Relaxed structures from a DFT study of Co on Al's site in AlN (P63mc)

They can include metastable forms, forms that only their symmetry keeps from distorting, and reference structures, such as a clean host or a free molecule. Many lattices were held, and may come from another functional.

A supercell with the defect (35 Al, 1 Co and 36 N atoms, charge -1, net moment 3 μB), relaxed in r2SCAN:
72
Lattice="9.3154 0 0 4.6577 8.0673 0 0 0 9.952" pbc="T T T"
Al 3.098 1.786 0.005
Al 6.218 1.786 0.005
Co 9.316 1.793 0.03
Al 4.658 4.482 0.007
Al 7.773 4.479 0.005
Al 10.858 4.479 0.005
Al 6.213 7.181 0.005
Al 9.315 7.171 0
Al 12.418 7.181 0.005
N 3.105 1.791 1.911
N 6.206 1.791 1.911
N 4.655 4.48 1.908
N 7.759 4.481 1.911
N 10.866 4.481 1.911
N 6.209 7.167 1.911
N 9.313 7.169 1.905
N 12.417 7.167 1.911
N 9.313 1.791 2.05
Al 1.547 0.899 2.502
Al 4.657 0.897 2.491
Al 7.768 0.899 2.502
Al 3.102 3.583 2.492
Al 6.213 3.584 2.492
Al 9.315 3.579 2.502
Al 4.657 6.278 2.492
Al 7.762 6.274 2.491
Al 10.868 6.274 2.491
N 1.569 0.89 4.409
N 4.66 0.896 4.391
N 7.751 0.89 4.409
N 3.109 3.588 4.391
N 6.211 3.588 4.391
N 9.318 3.604 4.408
N 4.66 6.275 4.391
N 7.767 6.278 4.391
N 10.868 6.278 4.391
Al 3.108 1.792 4.986
Al 6.208 1.792 4.986
Al 9.315 1.793 4.963
Al 4.658 4.482 4.985
Al 7.762 4.485 4.986
Al 10.869 4.485 4.986
Al 6.212 7.169 4.986
Al 9.315 7.171 4.987
Al 12.419 7.169 4.986
N 3.109 1.796 6.874
N 6.201 1.796 6.874
N 9.313 1.791 6.868
N 4.655 4.48 6.883
N 7.752 4.483 6.874
N 10.873 4.483 6.874
N 6.206 7.16 6.874
N 9.313 7.169 6.887
N 12.419 7.16 6.874
Al 1.553 0.896 7.479
Al 4.657 0.9 7.483
Al 7.762 0.896 7.479
Al 3.103 3.584 7.476
Al 6.212 3.584 7.476
Al 9.315 3.586 7.479
Al 4.657 6.276 7.476
Al 7.759 6.272 7.483
Al 10.871 6.272 7.483
N 1.643 0.848 9.333
N 7.678 0.848 9.333
N 9.318 3.689 9.333
N 4.66 0.903 9.376
N 3.11 3.589 9.373
N 6.21 3.589 9.373
N 4.66 6.274 9.373
N 7.761 6.274 9.376
N 10.874 6.274 9.376

A supercell with the defect (95 Al, 1 Co and 96 N atoms, charge -1, net moment 3 μB), relaxed in r2SCAN:
192
Lattice="12.4205 0 0 6.2102 10.7565 0 0 0 14.928" pbc="T T T"
Al 3.101 1.786 0.008
Al 6.21 1.794 0.011
Al 9.32 1.786 0.008
Co 12.421 1.793 0.031
Al 4.655 4.48 0.009
Al 7.765 4.48 0.009
Al 10.876 4.482 0.007
Al 13.965 4.481 0.008
Al 6.21 7.174 0.009
Al 9.315 7.17 0.011
Al 12.42 7.167 0.006
Al 15.527 7.17 0.011
Al 7.767 9.867 0.007
Al 10.864 9.862 0.006
Al 13.977 9.862 0.006
Al 17.074 9.867 0.007
N 3.109 1.792 1.913
N 6.21 1.794 1.912
N 9.31 1.792 1.913
N 4.657 4.482 1.911
N 7.762 4.482 1.911
N 10.865 4.486 1.913
N 13.975 4.486 1.913
N 6.21 7.17 1.911
N 9.314 7.17 1.912
N 12.42 7.171 1.909
N 15.526 7.17 1.912
N 7.765 9.855 1.913
N 10.868 9.86 1.909
N 13.972 9.86 1.909
N 17.075 9.855 1.913
N 12.42 1.792 2.053
Al 1.548 0.899 2.5
Al 4.656 0.897 2.495
Al 7.764 0.897 2.495
Al 10.872 0.899 2.5
Al 3.1 3.583 2.495
Al 6.21 3.586 2.496
Al 9.32 3.583 2.495
Al 12.42 3.581 2.5
Al 4.658 6.275 2.496
Al 7.763 6.275 2.496
Al 10.868 6.273 2.495
Al 13.973 6.273 2.495
Al 6.21 8.969 2.495
Al 9.314 8.965 2.495
Al 12.42 8.964 2.492
Al 15.527 8.964 2.495
N 1.569 0.888 4.412
N 4.661 0.896 4.397
N 7.76 0.896 4.397
N 10.853 0.888 4.412
N 3.107 3.586 4.398
N 6.211 3.586 4.396
N 9.315 3.586 4.398
N 12.421 3.604 4.412
N 4.658 6.275 4.397
N 7.763 6.275 4.397
N 10.867 6.278 4.397
N 13.974 6.278 4.397
N 6.211 8.963 4.398
N 9.318 8.962 4.397
N 12.421 8.964 4.394
N 15.524 8.962 4.397
Al 3.108 1.791 4.985
Al 6.21 1.792 4.983
Al 9.313 1.791 4.985
Al 12.42 1.793 4.951
Al 4.657 4.482 4.983
Al 7.763 4.482 4.983
Al 10.868 4.485 4.985
Al 13.973 4.485 4.985
Al 6.21 7.172 4.983
Al 9.316 7.171 4.983
Al 12.42 7.171 4.982
Al 15.525 7.171 4.983
Al 7.765 9.859 4.985
Al 10.868 9.86 4.982
Al 13.973 9.86 4.982
Al 17.076 9.859 4.985
N 3.109 1.794 6.884
N 6.21 1.793 6.882
N 9.311 1.794 6.884
N 12.42 1.792 6.867
N 4.659 4.482 6.882
N 7.761 4.482 6.882
N 10.864 4.484 6.884
N 13.976 4.484 6.884
N 6.21 7.169 6.882
N 9.314 7.17 6.882
N 12.42 7.172 6.882
N 15.526 7.17 6.882
N 7.763 9.855 6.884
N 10.868 9.859 6.882
N 13.972 9.859 6.882
N 17.077 9.855 6.884
Al 1.55 0.898 7.462
Al 4.658 0.896 7.472
Al 7.762 0.896 7.472
Al 10.871 0.898 7.462
Al 3.106 3.586 7.47
Al 6.21 3.586 7.473
Al 9.314 3.586 7.47
Al 12.42 3.582 7.462
Al 4.658 6.275 7.473
Al 7.763 6.275 7.473
Al 10.868 6.275 7.472
Al 13.973 6.275 7.472
Al 6.21 8.962 7.47
Al 9.316 8.963 7.472
Al 12.42 8.964 7.474
Al 15.525 8.963 7.472
N 1.553 0.897 9.36
N 4.66 0.895 9.368
N 7.762 0.895 9.368
N 10.869 0.897 9.36
N 3.108 3.587 9.364
N 6.211 3.586 9.37
N 9.313 3.587 9.364
N 12.421 3.586 9.36
N 4.658 6.275 9.37
N 7.763 6.275 9.37
N 10.869 6.277 9.368
N 13.973 6.277 9.368
N 6.211 8.962 9.364
N 9.318 8.963 9.368
N 12.421 8.964 9.372
N 15.524 8.963 9.368
Al 3.104 1.793 9.957
Al 6.21 1.792 9.963
Al 9.316 1.793 9.957
Al 12.42 1.793 9.962
Al 4.657 4.481 9.963
Al 7.764 4.481 9.963
Al 10.868 4.481 9.957
Al 13.973 4.481 9.957
Al 6.21 7.172 9.963
Al 9.316 7.171 9.963
Al 12.42 7.17 9.964
Al 15.525 7.171 9.963
Al 7.762 9.861 9.957
Al 10.867 9.861 9.965
Al 13.974 9.861 9.965
Al 17.079 9.861 9.956
N 3.109 1.796 11.845
N 9.31 1.796 11.845
N 10.862 4.483 11.845
N 13.978 4.483 11.845
N 7.761 9.854 11.845
N 17.079 9.854 11.845
N 6.21 1.793 11.858
N 12.42 1.792 11.853
N 4.658 4.482 11.859
N 7.761 4.482 11.859
N 6.21 7.169 11.859
N 9.314 7.17 11.858
N 12.42 7.17 11.861
N 15.525 7.17 11.858
N 10.867 9.86 11.861
N 13.973 9.86 11.861
Al 3.101 3.583 12.45
Al 9.319 3.583 12.45
Al 6.21 8.969 12.45
Al 1.554 0.895 12.461
Al 4.654 0.9 12.454
Al 7.767 0.9 12.454
Al 10.866 0.895 12.46
Al 6.21 3.585 12.452
Al 12.42 3.588 12.461
Al 4.657 6.275 12.452
Al 7.763 6.275 12.452
Al 10.867 6.27 12.455
Al 13.974 6.269 12.454
Al 9.311 8.965 12.455
Al 12.42 8.964 12.454
Al 15.53 8.965 12.454
N 1.647 0.842 14.313
N 10.775 0.843 14.313
N 3.109 3.588 14.348
N 9.312 3.588 14.348
N 12.42 3.694 14.313
N 6.211 8.96 14.348
N 4.672 0.9 14.35
N 7.75 0.9 14.35
N 6.211 3.588 14.35
N 4.66 6.274 14.35
N 7.761 6.274 14.35
N 10.859 6.286 14.35
N 13.983 6.285 14.35
N 9.32 8.951 14.35
N 12.421 8.964 14.351
N 15.522 8.951 14.35

A supercell with the defect (35 Al, 1 Co and 36 N atoms, charge -1, net moment 3 μB), relaxed in HSE06 with r2SCAN's correction to the forces for the k-mesh:
72
Lattice="9.3133 0 0 4.6567 8.0656 0 0 0 9.9491" pbc="T T T"
Al 3.099 1.783 0.004
Al 6.215 1.783 0.004
Co 9.314 1.793 0.023
Al 4.657 4.481 0.007
Al 7.772 4.48 0.004
Al 10.855 4.481 0.004
Al 6.214 7.179 0.004
Al 9.313 7.17 -0.001
Al 12.413 7.179 0.004
N 3.103 1.79 1.911
N 6.205 1.79 1.911
N 4.654 4.479 1.908
N 7.758 4.48 1.911
N 10.864 4.48 1.911
N 6.207 7.166 1.911
N 9.311 7.167 1.904
N 12.414 7.166 1.911
N 9.311 1.79 2.051
Al 1.546 0.899 2.504
Al 4.656 0.897 2.49
Al 7.766 0.899 2.503
Al 3.101 3.583 2.49
Al 6.212 3.583 2.49
Al 9.313 3.578 2.504
Al 4.656 6.277 2.49
Al 7.76 6.273 2.49
Al 10.866 6.273 2.49
N 1.569 0.89 4.41
N 4.659 0.896 4.39
N 7.749 0.89 4.41
N 3.108 3.588 4.39
N 6.21 3.588 4.39
N 9.316 3.603 4.41
N 4.659 6.274 4.39
N 7.766 6.277 4.39
N 10.866 6.277 4.39
Al 3.108 1.792 4.984
Al 6.206 1.792 4.984
Al 9.313 1.793 4.964
Al 4.657 4.481 4.983
Al 7.76 4.484 4.984
Al 10.867 4.484 4.984
Al 6.211 7.167 4.984
Al 9.313 7.17 4.985
Al 12.416 7.167 4.984
N 3.109 1.796 6.872
N 6.199 1.796 6.872
N 9.311 1.79 6.869
N 4.654 4.479 6.881
N 7.75 4.482 6.872
N 10.872 4.482 6.872
N 6.205 7.158 6.872
N 9.311 7.167 6.885
N 12.416 7.158 6.872
Al 1.555 0.894 7.476
Al 4.656 0.9 7.481
Al 7.758 0.894 7.476
Al 3.103 3.583 7.474
Al 6.21 3.583 7.474
Al 9.313 3.587 7.476
Al 4.656 6.275 7.474
Al 7.757 6.271 7.481
Al 10.869 6.271 7.481
N 1.646 0.845 9.329
N 7.672 0.846 9.329
N 9.316 3.693 9.329
N 4.659 0.903 9.373
N 3.109 3.588 9.371
N 6.209 3.588 9.371
N 4.659 6.273 9.371
N 7.76 6.273 9.373
N 10.872 6.273 9.373

A supercell with the defect (35 Al, 1 Co and 36 N atoms, charge -1, net moment 3 μB), relaxed in PBEsol with r2SCAN's correction to the forces for the k-mesh:
72
Lattice="9.3391 0 0 4.6695 8.0879 0 0 0 9.9644" pbc="T T T"
Al 3.102 1.793 0.006
Al 6.237 1.793 0.006
Co 9.339 1.797 0.037
Al 4.67 4.494 0.007
Al 7.793 4.487 0.005
Al 10.886 4.486 0.006
Al 6.225 7.202 0.005
Al 9.339 7.189 0
Al 12.454 7.201 0.006
N 3.113 1.795 1.914
N 6.22 1.795 1.914
N 4.667 4.491 1.913
N 7.778 4.493 1.914
N 10.895 4.493 1.914
N 6.224 7.184 1.914
N 9.336 7.187 1.909
N 12.448 7.184 1.914
N 9.336 1.795 2.036
Al 1.551 0.901 2.496
Al 4.669 0.899 2.494
Al 7.787 0.901 2.496
Al 3.11 3.592 2.495
Al 6.229 3.593 2.495
Al 9.339 3.588 2.496
Al 4.669 6.294 2.495
Al 7.782 6.29 2.493
Al 10.896 6.29 2.494
N 1.573 0.893 4.409
N 4.672 0.899 4.399
N 7.772 0.893 4.409
N 3.117 3.598 4.399
N 6.228 3.598 4.399
N 9.342 3.613 4.409
N 4.672 6.292 4.399
N 7.787 6.294 4.398
N 10.896 6.294 4.399
Al 3.115 1.797 4.991
Al 6.225 1.797 4.991
Al 9.339 1.798 4.962
Al 4.67 4.494 4.991
Al 7.783 4.496 4.991
Al 10.896 4.496 4.991
Al 6.228 7.189 4.991
Al 9.339 7.19 4.993
Al 12.451 7.189 4.991
N 3.115 1.799 6.885
N 6.218 1.799 6.885
N 9.336 1.795 6.869
N 4.667 4.491 6.893
N 7.774 4.493 6.885
N 10.899 4.493 6.885
N 6.222 7.18 6.886
N 9.336 7.187 6.897
N 12.451 7.18 6.885
Al 1.551 0.901 7.489
Al 4.669 0.903 7.492
Al 7.786 0.901 7.489
Al 3.111 3.593 7.485
Al 6.227 3.593 7.485
Al 9.339 3.589 7.489
Al 4.669 6.292 7.485
Al 7.779 6.288 7.493
Al 10.899 6.288 7.492
N 1.629 0.861 9.353
N 4.672 0.907 9.39
N 7.715 0.86 9.353
N 3.119 3.599 9.386
N 6.225 3.599 9.386
N 9.342 3.677 9.353
N 4.672 6.289 9.386
N 7.781 6.29 9.39
N 10.903 6.29 9.39
